Relaxed structures: Sn3SeTe2

Films of Sn3SeTe2 with (11-20) faces were cut to different thicknesses. Each has the bulk's composition, and bare surfaces. Indices refer to the conventional cell of the ordered crystal (P-3m1). On the cubic axes of the simpler crystal in which Se and Te aren't told apart, (11-20) is of the type {110}. The in-plane lattice was held at the bulk's, and all atoms relaxed.

The (11-20) surface of Sn3SeTe2 (P-3m1), 4.4 Å film, relaxed in PBEsol (GPAW):
12
Lattice="10.6377 0 0 0 7.5561 0 0 0 15.1865" pbc="T T F"
Te 7.168 1.235 6.546
Te 3.47 6.321 6.546
Sn 1.716 1.382 6.57
Sn 8.921 6.174 6.57
Sn 5.319 3.778 6.737
Se 0 3.778 6.998
Se 0 0 8.188
Sn 5.319 0 8.45
Sn 8.921 2.396 8.616
Te 3.47 2.543 8.64
Te 7.168 5.013 8.64
Sn 1.716 5.16 8.616

The (11-20) surface of Sn3SeTe2 (P-3m1), 6.6 Å film, relaxed in PBEsol (GPAW):
18
Lattice="10.6377 0 0 0 7.5561 0 0 0 17.3731" pbc="T T F"
Sn 1.578 1.237 6.606
Te 7.153 1.232 6.569
Sn 5.319 3.778 6.58
Te 3.485 6.324 6.569
Sn 9.06 6.319 6.606
Se 0 3.778 6.761
Se 0 0 8.687
Sn 5.319 0 8.687
Te 3.485 2.503 8.687
Sn 8.946 2.553 8.687
Sn 1.691 5.003 8.687
Te 7.153 5.053 8.687
Se 0 3.778 10.612
Sn 1.578 1.237 10.767
Te 7.153 1.232 10.804
Sn 5.319 3.778 10.793
Te 3.485 6.324 10.804
Sn 9.06 6.319 10.767

The (11-20) surface of Sn3SeTe2 (P-3m1), 8.7 Å film, relaxed in PBEsol (GPAW):
24
Lattice="10.6377 0 0 0 7.5561 0 0 0 19.5596" pbc="T T F"
Te 7.2 1.264 6.41
Te 3.438 6.292 6.41
Sn 1.618 1.279 6.73
Se 0 3.778 6.662
Sn 5.319 3.778 6.663
Sn 9.019 6.277 6.73
Sn 5.319 0 8.327
Sn 8.967 2.496 8.443
Sn 1.671 5.06 8.443
Se 0 0 8.584
Te 3.521 2.544 8.653
Te 7.116 5.012 8.653
Te 7.116 1.234 10.906
Te 3.521 6.322 10.906
Se 0 3.778 10.975
Sn 1.671 1.282 11.116
Sn 8.967 6.274 11.116
Sn 5.319 3.778 11.233
Sn 9.019 2.499 12.83
Sn 1.618 5.057 12.83
Se 0 0 12.898
Sn 5.319 0 12.897
Te 3.438 2.514 13.149
Te 7.2 5.042 13.149
